Relaxed structures: TiS2

In strained TiS2, one Ti atom in 9 was replaced by V or Bi. All runs used one cell of 27 atoms, in which the atoms and the lattice normal to the strained plane relaxed.

TiS2 (P-3m1), under +1% of biaxial strain in the (0001) plane, relaxed in rev-vdW-DF2 (VASP):
{"group": "P-3m1", "cell": {"a": 3.417, "c": 5.626}, "sites": [["S", "2d", "1/3", "2/3", 0.7486], ["Ti", "1a", 0, 0, 0]]}

TiS2 (P-3m1), under +1% of biaxial strain in the (0001) plane, relaxed in LDA (CP2K):
{"group": "P-3m1", "cell": {"a": 3.417, "c": 5.36}, "sites": [["S", "2d", "1/3", "2/3", 0.7431], ["Ti", "1a", 0, 0, 0]]}

V substituting for Ti in TiS2 (P-3m1), under +1% of biaxial strain in the (0001) plane, 1 in 9, spin-polarized, relaxed in rev-vdW-DF2 (VASP):
{"group": "R-3m", "cell": {"a": 10.25, "c": 16.814}, "sites": [["S", "18h", 0.1087, 0.2174, 0.9162], ["S", "18h", 0.1106, 0.5553, 0.2493], ["S", "18h", 0.1106, 0.5553, 0.916], ["Ti", "6c", 0, 0, 0.3329], ["Ti", "18f", 0, 0.3316, 0], ["V", "3a", 0, 0, 0]]}

Bi substituting for Ti in TiS2 (P-3m1), under +1% of biaxial strain in the (0001) plane, 1 in 9, relaxed in rev-vdW-DF2 (VASP):
{"group": "R-3m", "cell": {"a": 10.25, "c": 17.133}, "sites": [["Bi", "3a", 0, 0, 0], ["S", "18h", 0.085, 0.5425, 0.5799], ["S", "18h", 0.1091, 0.2182, 0.2506], ["S", "18h", 0.1106, 0.5553, 0.2492], ["Ti", "6c", 0, 0, 0.3368], ["Ti", "18f", 0, 0.3395, 0]]}

Bi substituting for Ti in TiS2 (P-3m1), under +1% of biaxial strain in the (0001) plane, 1 in 9, relaxed in LDA (CP2K):
{"group": "R-3m", "cell": {"a": 10.25, "c": 16.146}, "sites": [["Bi", "3a", 0, 0, 0], ["S", "18h", 0.0829, 0.5414, 0.5772], ["S", "18h", 0.1091, 0.2182, 0.248], ["S", "18h", 0.1111, 0.2222, 0.5802], ["Ti", "6c", 0, 0, 0.3356], ["Ti", "18f", 0, 0.3393, 0]]}
